Crystal record: TlGeF2Br (P21/m)

The starting structure is a calculated one, made by putting other elements into a structure from the Materials Project or the Crystallography Open Database and relaxing it with the learned potential PET-OMat.

How was it computed?
Our DFT code relaxed the cell in rVV10, with our DFT code's soft PAW datasets, plane waves to 420 eV, Gaussian smearing of 0.02 eV. That geometry also served for G0W0@r2SCAN (VASP) and the hybrid HISS+SOC (our DFT code).

Computing times, on virtual CPUs of a shared Intel Xeon server
Method | k-points | One run
rVV10 (our DFT code) | 5×4×4 | 44 s on 1 CPU
r2SCAN+rVV10 (VASP) | 5×4×4 | not given
TM (VASP) | 5×4×4 | not given
HISS+SOC (our DFT code) | 3×2×2 | 3.3 min on 2 CPUs
HSE06 (our DFT code) | 3×2×2 | 50 s on 1 CPU
G0W0@r2SCAN (VASP) | 4×3×3 | not given
One run is the wall time to compute the 10-atom cell from scratch, at fixed geometry with those k-points, plus any analysis of its bands, orbitals and charges, which differs between methods.

The G0W0@r2SCAN gap is rough, as its basis and k-mesh aren't fully converged. The formation energy's elemental references include the Br2 molecule. HISS is a doubly range-separated hybrid on PBE, with exact exchange only at middle range. The geometry comes from the rVV10 functional, which tends to make lattice constants too large, by up to about 3%.

Where are the atoms?
data_TlGeF2Br
_symmetry_space_group_name_H-M 'P21/m'
_symmetry_Int_Tables_number 11
_cell_length_a 5.785
_cell_length_b 6.045
_cell_length_c 7.389
_cell_angle_alpha 90
_cell_angle_beta 112.31
_cell_angle_gamma 90
loop_
_atom_site_label
_atom_site_fract_x
_atom_site_fract_y
_atom_site_fract_z
F1 0.5029 0.0268 0.2985
Ge1 0.4026 0.25 0.106
Br1 0.9191 0.25 0.1464
Tl1 0.1639 0.75 0.3644

What does the calculation predict?
Property | Method and value
Band gap (eV) | rVV10 gives 2.66, G0W0@r2SCAN gives 4.35, HISS+SOC gives 3.85
Formation energy (eV/atom) | rVV10 gives −1.725
Volume per atom (Å³) | rVV10 gives 23.91
Harmonic-mean electron mass (m_e) | rVV10 gives 0.666

In rVV10 the gap is nearly direct; the conduction edge is mainly Ge p. Local-orbital LDA in the program CP2K disagrees on the volume per atom, giving 21.60 Å³.

What is known of its stability?
At 0 K, rVV10 finds a vibration that is very soft or unstable.